Relaxed structures: PtNi3Si2

In PtNi3Si2, every Pt atom was replaced by Ge, Ru or Pd. Each began in the structure of PtNi3Si2, and the atoms and the lattice relaxed within its symmetry.

PtNi3Si2 (P4mm), relaxed in LDA (VASP):
{"group": "P4mm", "cell": {"a": 3.447, "c": 5.904}, "sites": [["Ni", "1a", 0, 0, 0.0016], ["Ni", "2c", 0, 0.5, 0.3577], ["Pt", "1b", 0.5, 0.5, 0.727], ["Si", "1a", 0, 0, 0.6165], ["Si", "1b", 0.5, 0.5, 0.1149]]}

PtNi3Si2 (P4mm), relaxed in MS2 (VASP):
{"group": "P4mm", "cell": {"a": 3.458, "c": 5.944}, "sites": [["Ni", "1a", 0, 0, 0.0008], ["Ni", "2c", 0, 0.5, 0.3584], ["Pt", "1b", 0.5, 0.5, 0.7269], ["Si", "1a", 0, 0, 0.6169], ["Si", "1b", 0.5, 0.5, 0.1139]]}

PtNi3Si2 (P4mm), relaxed in mBEEF (VASP):
{"group": "P4mm", "cell": {"a": 3.452, "c": 5.919}, "sites": [["Ni", "1a", 0, 0, 0.0002], ["Ni", "2c", 0, 0.5, 0.3585], ["Pt", "1b", 0.5, 0.5, 0.727], ["Si", "1a", 0, 0, 0.617], ["Si", "1b", 0.5, 0.5, 0.1143]]}

GeNi3Si2 (P4mm), unstable to distortion according to a learned potential, relaxed in PBEsol (our DFT code):
{"group": "P4mm", "cell": {"a": 3.702, "c": 5.469}, "sites": [["Ge", "1b", 0.5, 0.5, 0.6609], ["Ni", "1a", 0, 0, 0.0509], ["Ni", "2c", 0, 0.5, 0.3669], ["Si", "1a", 0, 0, 0.6364], ["Si", "1b", 0.5, 0.5, 0.0932]]}

GeNi3Si2 (P4mm), unstable to distortion according to a learned potential, relaxed in LDA (VASP):
{"group": "P4mm", "cell": {"a": 3.685, "c": 5.428}, "sites": [["Ge", "1b", 0.5, 0.5, 0.6601], ["Ni", "1a", 0, 0, 0.0524], ["Ni", "2c", 0, 0.5, 0.3663], ["Si", "1a", 0, 0, 0.6362], ["Si", "1b", 0.5, 0.5, 0.0941]]}

GeNi3Si2 (P4mm), unstable to distortion according to a learned potential, relaxed in MS2 (VASP):
{"group": "P4mm", "cell": {"a": 3.709, "c": 5.432}, "sites": [["Ge", "1b", 0.5, 0.5, 0.6584], ["Ni", "1a", 0, 0, 0.0555], ["Ni", "2c", 0, 0.5, 0.3673], ["Si", "1a", 0, 0, 0.6363], ["Si", "1b", 0.5, 0.5, 0.0905]]}

GeNi3Si2 (P4mm), unstable to distortion according to a learned potential, relaxed in mBEEF (VASP):
{"group": "P4mm", "cell": {"a": 3.717, "c": 5.402}, "sites": [["Ge", "1b", 0.5, 0.5, 0.6593], ["Ni", "1a", 0, 0, 0.0535], ["Ni", "2c", 0, 0.5, 0.3679], ["Si", "1a", 0, 0, 0.6332], ["Si", "1b", 0.5, 0.5, 0.0937]]}

GeNi3Si2 (P4mm), unstable to distortion according to a learned potential, relaxed in HSE06 (our DFT code):
{"group": "P4mm", "cell": {"a": 3.7, "c": 5.488}, "sites": [["Ge", "1b", 0.5, 0.5, 0.6619], ["Ni", "1a", 0, 0, 0.0464], ["Ni", "2c", 0, 0.5, 0.3698], ["Si", "1a", 0, 0, 0.6333], ["Si", "1b", 0.5, 0.5, 0.0942]]}

RuNi3Si2 (P4mm), relaxed in PBEsol (our DFT code):
{"group": "P4mm", "cell": {"a": 3.394, "c": 6.01}, "sites": [["Ni", "1a", 0, 0, 0.0062], ["Ni", "2c", 0, 0.5, 0.3582], ["Ru", "1b", 0.5, 0.5, 0.7265], ["Si", "1a", 0, 0, 0.6191], ["Si", "1b", 0.5, 0.5, 0.1072]]}

RuNi3Si2 (P4mm), relaxed in LDA (VASP):
{"group": "P4mm", "cell": {"a": 3.37, "c": 5.98}, "sites": [["Ni", "1a", 0, 0, 0.0063], ["Ni", "2c", 0, 0.5, 0.358], ["Ru", "1b", 0.5, 0.5, 0.7268], ["Si", "1a", 0, 0, 0.6185], ["Si", "1b", 0.5, 0.5, 0.1078]]}

RuNi3Si2 (P4mm), relaxed in MS2 (VASP):
{"group": "P4mm", "cell": {"a": 3.375, "c": 6.057}, "sites": [["Ni", "1a", 0, 0, 0.0055], ["Ni", "2c", 0, 0.5, 0.3583], ["Ru", "1b", 0.5, 0.5, 0.7277], ["Si", "1a", 0, 0, 0.6184], ["Si", "1b", 0.5, 0.5, 0.1071]]}

RuNi3Si2 (P4mm), relaxed in mBEEF (VASP):
{"group": "P4mm", "cell": {"a": 3.365, "c": 6.043}, "sites": [["Ni", "1a", 0, 0, 0.0048], ["Ni", "2c", 0, 0.5, 0.3583], ["Ru", "1b", 0.5, 0.5, 0.7286], ["Si", "1a", 0, 0, 0.6178], ["Si", "1b", 0.5, 0.5, 0.1078]]}

RuNi3Si2 (P4mm), relaxed in HSE06 (our DFT code):
{"group": "P4mm", "cell": {"a": 3.368, "c": 6.071}, "sites": [["Ni", "1a", 0, 0, 0.0021], ["Ni", "2c", 0, 0.5, 0.358], ["Ru", "1b", 0.5, 0.5, 0.7323], ["Si", "1a", 0, 0, 0.615], ["Si", "1b", 0.5, 0.5, 0.11]]}

PdNi3Si2 (P4mm), relaxed in PBEsol (our DFT code):
{"group": "P4mm", "cell": {"a": 3.457, "c": 5.946}, "sites": [["Ni", "1a", 0, 0, 0.0024], ["Ni", "2c", 0, 0.5, 0.3581], ["Pd", "1b", 0.5, 0.5, 0.728], ["Si", "1a", 0, 0, 0.615], ["Si", "1b", 0.5, 0.5, 0.1138]]}

PdNi3Si2 (P4mm), relaxed in LDA (VASP):
{"group": "P4mm", "cell": {"a": 3.432, "c": 5.904}, "sites": [["Ni", "1a", 0, 0, 0.0025], ["Ni", "2c", 0, 0.5, 0.3581], ["Pd", "1b", 0.5, 0.5, 0.7277], ["Si", "1a", 0, 0, 0.6149], ["Si", "1b", 0.5, 0.5, 0.1141]]}

PdNi3Si2 (P4mm), relaxed in MS2 (VASP):
{"group": "P4mm", "cell": {"a": 3.448, "c": 5.954}, "sites": [["Ni", "1a", 0, 0, 0.0029], ["Ni", "2c", 0, 0.5, 0.358], ["Pd", "1b", 0.5, 0.5, 0.7283], ["Si", "1a", 0, 0, 0.6147], ["Si", "1b", 0.5, 0.5, 0.1135]]}

PdNi3Si2 (P4mm), relaxed in mBEEF (VASP):
{"group": "P4mm", "cell": {"a": 3.444, "c": 5.937}, "sites": [["Ni", "1a", 0, 0, 0.0016], ["Ni", "2c", 0, 0.5, 0.358], ["Pd", "1b", 0.5, 0.5, 0.7294], ["Si", "1a", 0, 0, 0.614], ["Si", "1b", 0.5, 0.5, 0.1146]]}

PdNi3Si2 (P4mm), relaxed in HSE06 (our DFT code):
{"group": "P4mm", "cell": {"a": 3.457, "c": 5.949}, "sites": [["Ni", "1a", 0, 0, 0.9984], ["Ni", "2c", 0, 0.5, 0.3586], ["Pd", "1b", 0.5, 0.5, 0.7307], ["Si", "1a", 0, 0, 0.6129], ["Si", "1b", 0.5, 0.5, 0.1162]]}

GeNi3Si2 (P4mm), held on the lattice of PtNi3Si2, relaxed in r2SCAN (our DFT code):
{"group": "P4mm", "cell": {"a": 3.484, "c": 5.937}, "sites": [["Ge", "1b", 0.5, 0.5, 0.6845], ["Ni", "1a", 0, 0, 0.0324], ["Ni", "2c", 0, 0.5, 0.3631], ["Si", "1a", 0, 0, 0.6336], ["Si", "1b", 0.5, 0.5, 0.0988]]}

GeNi3Si2 (P4mm), held on the lattice of PtNi3Si2, relaxed in PBEsol (our DFT code):
{"group": "P4mm", "cell": {"a": 3.469, "c": 5.94}, "sites": [["Ge", "1b", 0.5, 0.5, 0.6868], ["Ni", "1a", 0, 0, 0.0311], ["Ni", "2c", 0, 0.5, 0.3623], ["Si", "1a", 0, 0, 0.6335], ["Si", "1b", 0.5, 0.5, 0.0994]]}

GeNi3Si2 (P4mm), held on the lattice of PtNi3Si2, relaxed in LDA (VASP):
{"group": "P4mm", "cell": {"a": 3.447, "c": 5.904}, "sites": [["Ge", "1b", 0.5, 0.5, 0.687], ["Ni", "1a", 0, 0, 0.0319], ["Ni", "2c", 0, 0.5, 0.3617], ["Si", "1a", 0, 0, 0.633], ["Si", "1b", 0.5, 0.5, 0.1001]]}

GeNi3Si2 (P4mm), held on the lattice of PtNi3Si2, relaxed in MS2 (VASP):
{"group": "P4mm", "cell": {"a": 3.458, "c": 5.943}, "sites": [["Ge", "1b", 0.5, 0.5, 0.6861], ["Ni", "1a", 0, 0, 0.0323], ["Ni", "2c", 0, 0.5, 0.363], ["Si", "1a", 0, 0, 0.6344], ["Si", "1b", 0.5, 0.5, 0.0966]]}

GeNi3Si2 (P4mm), held on the lattice of PtNi3Si2, relaxed in mBEEF (VASP):
{"group": "P4mm", "cell": {"a": 3.452, "c": 5.918}, "sites": [["Ge", "1b", 0.5, 0.5, 0.6871], ["Ni", "1a", 0, 0, 0.0305], ["Ni", "2c", 0, 0.5, 0.3636], ["Si", "1a", 0, 0, 0.6321], ["Si", "1b", 0.5, 0.5, 0.0986]]}

GeNi3Si2 (P4mm), held on the lattice of PtNi3Si2, relaxed in HSE06 (our DFT code):
{"group": "P4mm", "cell": {"a": 3.466, "c": 5.945}, "sites": [["Ge", "1b", 0.5, 0.5, 0.6891], ["Ni", "1a", 0, 0, 0.0257], ["Ni", "2c", 0, 0.5, 0.3642], ["Si", "1a", 0, 0, 0.6309], ["Si", "1b", 0.5, 0.5, 0.1013]]}
